Relaxed structures: NbSiC2

A uniaxial stress strained NbSiC2 along [11-20]. Positive strain is tensile. Indices refer to the conventional cell of the ordered crystal (P63mc). The atoms and the rest of the lattice relaxed, so that the only stress is the imposed one.

NbSiC2 (P63mc), -0.8% uniaxial strain along [11-20], relaxed in PBE (VASP):
{"group": "Cmc2_1", "cell": {"a": 3.198, "b": 5.593, "c": 11.078}, "sites": [["C", "4a", 0, 0, 0.5136], ["C", "4a", 0, 0.3319, 0.2362], ["Nb", "4a", 0, 0.0001, 0.3148], ["Si", "4a", 0, 0.3327, 0.0594]]}

NbSiC2 (P63mc), -1.6% uniaxial strain along [11-20], relaxed in PBE (VASP):
{"group": "Cmc2_1", "cell": {"a": 3.172, "b": 5.602, "c": 11.101}, "sites": [["C", "4a", 0, 0.0001, 0.5135], ["C", "4a", 0, 0.3306, 0.2359], ["Nb", "4a", 0, 0.0002, 0.3151], ["Si", "4a", 0, 0.3319, 0.0595]]}

NbSiC2 (P63mc), -2.4% uniaxial strain along [11-20], relaxed in PBE (VASP):
{"group": "Cmc2_1", "cell": {"a": 3.146, "b": 5.612, "c": 11.124}, "sites": [["C", "4a", 0, 0.0003, 0.5134], ["C", "4a", 0, 0.3293, 0.2356], ["Nb", "4a", 0, 0.0004, 0.3154], ["Si", "4a", 0, 0.331, 0.0596]]}

NbSiC2 (P63mc), -2.4% uniaxial strain along [11-20], other dimensions held, relaxed in PBE (VASP):
{"group": "Cmc2_1", "cell": {"a": 3.146, "b": 5.583, "c": 11.054}, "sites": [["C", "4a", 0, 0.0003, 0.5137], ["C", "4a", 0, 0.3299, 0.2355], ["Nb", "4a", 0, 0.0003, 0.3154], ["Si", "4a", 0, 0.3312, 0.0594]]}
